Relaxed structures: MgIn2

One point defect at a time was put into MgIn2: Mg vacancy; In vacancy; Mg-on-In antisite. The perfect cell has 27 atoms. Its lattice was held, and the atoms relaxed.

MgIn2 (I4/mmm), relaxed in PBEsol (GPAW):
{"group": "I4/mmm", "cell": {"a": 3.28, "c": 12.984}, "sites": [["In", "4e", 0, 0, 0.3371], ["Mg", "2a", 0, 0, 0]]}

A neutral Mg vacancy in MgIn2 (I4/mmm), 27-atom cell, relaxed in PBEsol (GPAW):
{"group": "I4/mmm", "cell": {"a": 9.84, "c": 12.984}, "sites": [["In", "4e", 0, 0, 0.3398], ["In", "16m", 0.1634, 0.1634, 0.1615], ["In", "16n", 0, 0.3343, 0.3383], ["Mg", "8h", 0.169, 0.169, 0.5], ["Mg", "8i", 0, 0.3281, 0]]}

A neutral In vacancy in MgIn2 (I4/mmm), 27-atom cell, relaxed in PBEsol (GPAW):
{"group": "I4mm", "cell": {"a": 9.84, "c": 12.984}, "sites": [["In", "2a", 0, 0, 0.6785], ["In", "8c", 0.1634, 0.1634, 0.4957], ["In", "8c", 0.1655, 0.1655, 0.1662], ["In", "8d", 0, 0.3308, 0.9963], ["In", "8d", 0, 0.3319, 0.6703], ["Mg", "2a", 0, 0, 0.329], ["Mg", "8c", 0.1668, 0.1668, 0.8376], ["Mg", "8d", 0, 0.3344, 0.3328]]}

A neutral Mg-on-In antisite in MgIn2 (I4/mmm), 27-atom cell, relaxed in PBEsol (GPAW):
{"group": "I4mm", "cell": {"a": 9.84, "c": 12.984}, "sites": [["In", "2a", 0, 0, 0.669], ["In", "8c", 0.1668, 0.1668, 0.4955], ["In", "8c", 0.1674, 0.1674, 0.1726], ["In", "8d", 0, 0.3256, 0.9948], ["In", "8d", 0, 0.3351, 0.6684], ["Mg", "2a", 0, 0, 0.0061], ["Mg", "2a", 0, 0, 0.3334], ["Mg", "8c", 0.1647, 0.1647, 0.8314], ["Mg", "8d", 0, 0.3354, 0.335]]}
